Crystal record: MoRhPt (I4mm)

The starting structure is a calculated one from the Alexandria database (agm003160914).

Method
Structure relaxed by r2SCAN in our DFT code. Relaxed separately: PBEsol (our DFT code).

Computing times, on virtual CPUs of a shared Intel Xeon server
Method | k-points | One run
r2SCAN (our DFT code) | 13×13×13 | 1.9 min on 1 CPU
PBEsol (our DFT code) | 13×13×13 | 92 s on 1 CPU
rSCAN (GPAW) | 13×13×13 | not given
OFR2 (VASP) | 13×13×13 | not given
HSE06 (our DFT code) | 11×11×11 | 83 s on 6 CPUs
RPA@r2SCAN (VASP) | n/a | not given
PBEsol+DMFT (w2dynamics) | 18×18×18 | not given
One run is the wall time to compute the 3-atom cell from scratch, at fixed geometry with those k-points, plus any analysis of its bands, orbitals and charges, which differs between methods. The RPA's time for a cell covers about twenty starts of its program, on the primitive cell and several k-meshes, which count as one run. DMFT's k-points and times are for primitive cells, which can have fewer atoms, and one run covers its bands and all the iterations of its loop.

The plasma energy is the unscreened one, from the bands' slopes on the Fermi surface, which was sampled on a fine grid of its own, and not on the k-mesh. It is not the plasmon's energy, which is shifted by transitions between bands. Among metals that have been measured, Drude fits to optical data mostly come within 10% of such values for simple and noble metals. They are up to about 40% lower for transition metals and their compounds, and lower still for strongly correlated ones. The mean over directions is a root mean square, and can be far from the value in any one direction: here the values in the basal plane and along c differ by a factor of up to 1.8. Spin-orbit coupling can matter with Pt: in tests on metals with 5d elements, it lowered the plasma energy by 5% typically and 17% at most. The resistivity is only the part that phonons cause in a perfect, ordered crystal, by the Boltzmann equation with harmonic phonons and no thermal expansion. In tests, half of 74 compounds measured 1.1 to 2 times r2SCAN's value, or 1.2 to 2.1 times PBEsol's, in part from their defects. A quarter measured more, carbides often several times as much, and a few about a third less than was computed. Spin-orbit coupling is left out, and can matter with Pt: in tests with Ta, W, Re, Ir and Pt, leaving it out put the resistivity 4 to 36% low. The mean over directions is the inverse of the mean conductivity, and is near a polycrystal's value.

Structure
data_MoRhPt
_symmetry_space_group_name_H-M 'I4mm'
_symmetry_Int_Tables_number 107
_cell_length_a 2.748
_cell_length_b 2.748
_cell_length_c 11.714
_cell_angle_alpha 90
_cell_angle_beta 90
_cell_angle_gamma 90
loop_
_atom_site_label
_atom_site_fract_x
_atom_site_fract_y
_atom_site_fract_z
Mo1 0 0 0.0012
Rh1 0 0 0.6562
Pt1 0 0 0.3336

Stability
At 0 K, r2SCAN finds an imaginary vibration in a supercell of 648 atoms, which may only come from too few k-points, though PBEsol finds no imaginary vibration in a supercell of 375 atoms. The RPA's numerical error is about 5 meV per atom in a crystal with a clear gap and 15 in one without, or at times three times that, so it doesn't resolve smaller differences. In RPA@r2SCAN (VASP), at the r2SCAN geometry, this crystal's formation energy from the elements is −0.265 eV/atom.

Properties
Method | Formation energy (eV/atom) | Volume per atom (Å³) | Resistivity from phonons at 300 K (mean over directions), in μΩ cm | Drude plasma energy (mean over directions), in eV
r2SCAN | −0.271 | 14.74 | n/a | 6.87
PBEsol | −0.278 | 14.50 | 10.1 | 6.79

It has no band gap in r2SCAN, and the states at the Fermi level are mainly Mo d and Rh d. It has none in HSE06 either. Dynamical mean-field theory (PBEsol+DMFT in w2dynamics; U = 3.2 eV and J = 0.53 eV on Mo d; U = 4.5 eV and J = 0.67 eV on Rh d) describes the paramagnet at 600 K. Such results depend on U and J. The paramagnet is a Fermi liquid. It has a mass enhancement of 1.1 and no large unscreened d moment.